Relaxed structures: ZnGa2O4

In ZnGa2O4, one O atom in 16 was replaced by N or F. All runs used one cell of 28 atoms, in which the atoms and the lattice relaxed.

ZnGa2O4 (I41/amd), relaxed in PBE (VASP):
{"group": "I4_1/amd", "origin": 2, "cell": {"a": 5.986, "c": 8.461}, "sites": [["Ga", "8d", 0, 0, 0.5], ["O", "16h", 0, 0.0233, 0.2616], ["Zn", "4a", 0, 0.25, 0.875]]}

N substituting for O in ZnGa2O4 (I41/amd), 1 in 16, spin-polarized, relaxed in PBE (VASP):
28
Lattice="-4.2308 0 4.2308 -4.2325 0.0138 -4.2325 0.0138 -8.4977 0.0138" pbc="T T T"
Zn -4.231 0.011 -4.231
N -3.254 -5.205 -3.254
Ga -5.274 -5.295 -3.159
Ga -3.177 -3.181 -3.177
O -5.38 -7.336 -3.058
O -3.077 -1.165 -3.077
Zn -2.138 -6.353 -2.138
O -1.157 -1.153 -1.157
O -7.289 -7.336 -1.149
O -5.364 -5.401 -1.133
Ga -1.056 -3.175 -1.056
O -3.072 -3.072 -1.143
Ga -3.172 -1.056 -1.056
Ga -5.273 -7.432 -1.042
Ga -7.39 -5.295 -1.043
O -0.963 -5.217 -0.963
O -5.191 -0.952 -0.96
O -3.252 -7.536 -0.942
Zn -4.209 -4.238 0.022
O -5.173 -7.536 0.978
O -0.98 -3.269 0.953
O -3.273 -0.959 0.957
Ga -3.157 -7.442 1.073
Ga -5.287 -1.056 1.059
O -3.051 -5.41 1.18
O -5.374 -3.072 1.159
Zn -2.118 -2.111 2.113
O -3.278 -3.269 3.25

F substituting for O in ZnGa2O4 (I41/amd), 1 in 16, relaxed in PBE (VASP):
28
Lattice="-4.2846 0 4.2846 -4.2602 -0.0202 -4.2602 -0.0202 -8.5404 -0.0202" pbc="T T T"
O -5.204 -3.359 -3.293
F -3.223 -5.339 -3.223
Ga -3.217 -3.08 -3.217
O -3.097 -1.125 -3.097
Zn -6.389 -2.163 -2.104
Zn -1.995 -6.578 -1.995
O -5.485 -5.445 -1.201
O -3.109 -3.112 -1.197
O -1.167 -1.173 -1.167
Ga -5.362 -7.482 -1.078
Ga -1.083 -3.193 -1.083
O -3.328 -7.594 -0.959
Ga -3.204 -1.077 -1.047
O -5.235 -0.974 -0.951
O -0.935 -5.25 -0.935
O -7.577 -3.359 -0.919
Zn -4.339 -4.242 -0.054
Zn -0.03 -8.506 -0.03
O -5.244 -7.594 0.957
Ga -1.204 -5.323 1.041
O -3.3 -0.994 0.985
Ga -3.225 -7.514 1.06
O -1.198 -7.339 1.147
O -3.178 -5.432 1.106
Ga -5.331 -1.077 1.081
O -5.481 -3.112 1.176
O -3.137 -7.339 3.087
Ga -3.244 -5.323 3.08
